Monoclinic Co4Fe4PdPt3Ni4 from first principles

Co4Fe4PdPt3Ni4 was derived from MnFePdNi (P2/m; itself made from NiFe by substitution) by replacing Mn by Co, then replacing 75% of the Pd by Pt in an ordered pattern.

Structure relaxed by PBEsol in a DFT program. Also run on that structure: the hybrid HSE06. Relaxed separately: the machine-learned potential PET-OMat-S.

Computing times, on virtual CPUs of a shared AMD EPYC server
Method | k-points | One run
PBEsol | 7×5×5 | 2.6 min on 2 CPUs
r2SCAN | 7×5×5 | 2.4 min on 2 CPUs
HSE06 | 7×5×5 | 5 min on 16 CPUs
PET-OMat-S | n/a | under 1 s on 1 CPU
PBEsol+DMFT (w2dynamics) | 8×6×6 | not given
One run is the wall time to compute the 16-atom cell from scratch, at fixed geometry with those k-points, plus any analysis of its bands, orbitals and charges, which differs between methods. DMFT's k-points and times are for primitive cells, which can have fewer atoms, and one run covers its bands and all the iterations of its loop.

HSE06 tends to make a metal's bands too wide and its moments too large, so a GGA is often nearer to measurement. The spins were started parallel, and another order may lie lower.

The crystal is monoclinic (C2/m). Its primitive cell in extended XYZ format, in Å:
16
Lattice="-2.9519 0 -4.1279 1.5058 5.1781 -4.1749 1.5058 -5.1781 -4.1749" pbc="T T T"
Co -1.476 0 -2.065
Co 0.03 -2.589 -6.24
Co 0.029 0 -6.238
Co 0.029 2.59 -6.238
Fe 1.504 5.177 -4.177
Fe 1.504 -2.588 -4.177
Fe -1.445 -0.001 -8.3
Fe -1.445 2.59 -8.3
Ni 2.259 1.295 -6.262
Ni 0.753 -1.308 -2.087
Ni 0.753 1.295 -2.087
Ni 2.259 -1.281 -6.262
Pt -0.723 1.295 -4.151
Pt 0.783 -1.285 -8.326
Pt -0.723 -1.304 -4.151
Pd 0.783 1.295 -8.326

Property | Method and value
Formation energy (eV/atom) | PBEsol gives −0.041, PET-OMat-S gives −0.068
Spin moment per atom (μB) | PBEsol gives 1.39, HSE06 gives 1.60
Volume per atom (Å³) | PBEsol gives 12.00, PET-OMat-S gives 12.48
Bulk modulus (GPa) | PET-OMat-S gives 166

It has no band gap in PBEsol, and the states at the Fermi level are mainly Co d and Fe d. It has none in HSE06 either. Dynamical mean-field theory (PBEsol+DMFT in w2dynamics; U = 7.3 eV and J = 0.88 eV on Co d; U = 6.6 eV and J = 0.82 eV on Fe d; U = 8.5 eV and J = 0.93 eV on Ni d; U = 5.1 eV and J = 0.7 eV on Pd d) describes the paramagnet at 600 K. Such results depend on U and J. The paramagnet is a bad metal, in which d electrons of Fe scatter too strongly to form quasiparticles, so it has no mass enhancement. It has unscreened d moments of up to 2.5 μB.

At 0 K, PET-OMat-S finds no imaginary vibration in a supercell of 32 atoms.